Ti3N2P2 (P21/m)

This crystal was derived from Ge3N2P2 (P21/m; itself made from Si3N4 by substitution) by replacing Ge by Si, then replacing Si by Ti.

Our DFT code relaxed the cell in PBEsol, with our DFT code's soft PAW datasets, plane waves to 420 eV, Gaussian smearing of 0.1 eV.

Computing times, on virtual CPUs of a shared Intel Xeon (Granite Rapids) server
Method | k-points | One run
PBEsol (our DFT code) | 4×9×5 | 1.9 min on 1 CPU
r2SCAN+rVV10 (VASP) | 4×9×5 | not given
HSE06 (our DFT code) | 2×5×3 | 13 min on 1 CPU
One run is the wall time to compute the 14-atom cell from scratch, at fixed geometry with those k-points, plus any analysis of its bands, orbitals and charges, which differs between methods.

The cell's proportions changed by 64% as it relaxed. A machine-learned potential finds that this structure, once disturbed, distorts and gains at least 47 meV per atom. The density of states is a broadened average over interpolated bands, and can be 20% or more from the value at the Fermi level itself. The formation energy's elemental references include orthorhombic P.

Method | Formation energy (eV/atom) | Volume per atom (Å³) | Density of states within 0.4 eV of E_F (states/eV per atom) | Highest phonon at Γ (cm⁻¹)
PBEsol | −1.021 | 14.90 | 0.21 | 763

It has no band gap in PBEsol, and the states at the Fermi level are mainly Ti d. The machine-learned potential SevenNet-0 has no result, as it relaxes the crystal to another structure.

At 0 K, PBEsol finds it unstable, with imaginary vibration at the zone centre (down to 143i cm⁻¹).

data_Ti3N2P2
_symmetry_space_group_name_H-M 'P21/m'
_symmetry_Int_Tables_number 11
_cell_length_a 7.096
_cell_length_b 4.471
_cell_length_c 7.322
_cell_angle_alpha 90
_cell_angle_beta 116.12
_cell_angle_gamma 90
loop_
_atom_site_label
_atom_site_fract_x
_atom_site_fract_y
_atom_site_fract_z
N1 0.4102 0.25 0.6602
N2 0.6461 0.25 0.0576
P1 0.1251 0.25 0.0868
P2 0.0375 0.75 0.3415
Ti1 0.1438 0.25 0.448
Ti2 0.6467 0.75 0.0984
Ti3 0.2904 0.75 0.1705